Relaxed structures: CO2

The amount of P in CO2 was varied, by putting it in place of one O atom (site 2 of 3) in cells of 36, 24 and 12 atoms. In each cell the atoms and the lattice relaxed.

P substituting for O (site 2 of 3) in CO2 (Ima2), 4.17% P, spin-polarized, relaxed in PBEsol (VASP):
36
Lattice="0.0281 0.1164 -6.6292 6.0445 -4.2317 -3.2605 -6.094 -4.4164 3.4184" pbc="T T T"
O 5.41 -4.585 -7.848
C 4.071 -4.873 -7.664
O 3.549 -4.11 -6.636
O -0.341 -2.058 -6.187
C 0.007 -3.328 -5.658
C 4.02 -3.257 -5.677
C 0.067 -0.8 -5.715
O 1.358 -3.518 -5.471
O 3.354 -3.534 -4.451
O -0.652 -3.588 -4.447
C -1.977 -3.259 -4.272
C 1.984 -3.41 -4.224
O -2.226 -1.906 -3.922
O 1.615 -2.21 -3.559
O 5.685 -4.37 -3.452
O 1.472 -4.432 -3.419
O 1.862 -6.5 -2.928
O -2.402 -6.419 -2.827
P -2.613 -3.591 -2.541
C 2.016 -5.198 -2.392
O 3.332 -4.755 -2.215
C -2.097 -5.303 -2.083
O -0.697 -7.822 -2.018
O -4.663 -5.167 -2.009
O -0.676 -5.245 -2
O 1.372 -5.042 -1.141
C 0 -7.711 -0.789
O -2.704 -5.38 -0.79
C 0.028 -5.275 -0.833
C -4.083 -5.396 -0.692
O -0.202 -6.503 -0.108
O -0.495 -4.277 -0.026
O -4.593 -4.439 0.147
C -4.012 -3.504 0.999
O -2.686 -3.804 1.212
O -4.661 -3.599 2.223

P substituting for O (site 2 of 3) in CO2 (Ima2), 6.25% P, spin-polarized, relaxed in PBEsol (VASP):
24
Lattice="1.8755 -4.325 3.4449 2.0094 4.2357 3.241 -4.1694 -0.2157 6.866" pbc="T T T"
O -0.715 -0.285 1.896
O 1.64 -2.408 3.141
O 1.388 -0.179 3.362
O 1.491 1.966 3.894
C 2.01 3.243 4.176
C 1.881 0.689 4.363
O -0.739 0.77 4.522
O 1.211 0.344 5.543
C 0.051 3.47 5.568
C -0.048 0.926 5.752
O 0.186 2.265 6.222
O -0.606 -2.183 7.203
P -0.954 0.582 7.385
C -0.22 -3.44 7.71
O 1.094 -0.911 7.928
C -0.317 -1.067 7.951
O -2.81 -1.203 8.122
O -0.851 -3.841 8.914
C -2.207 -3.787 9.278
O -0.841 -1.229 9.276
C -2.223 -1.347 9.424
O 1.354 0.02 9.908
O -0.923 0.343 11.328
O -0.479 -0.724 13.204

P substituting for O (site 2 of 3) in CO2 (Ima2), 12.5% P, spin-polarized, relaxed in PBEsol (VASP):
12
Lattice="4.0318 -0.0583 0.0278 -2.0549 4.3809 3.1222 2.1128 -4.9281 3.8423" pbc="T T T"
C 4.087 -1.258 1.214
O 1.412 -0.994 1.445
O 3.42 -1.016 2.438
C 2.078 -1.218 2.683
O 1.803 -2.479 3.317
O 1.578 -0.359 3.633
O 1.771 1.843 3.771
C 2.097 0.65 4.422
O 3.474 0.549 4.572
O 1.467 0.578 5.665
C 0.055 0.702 5.828
P 3.45 -1.047 6.528
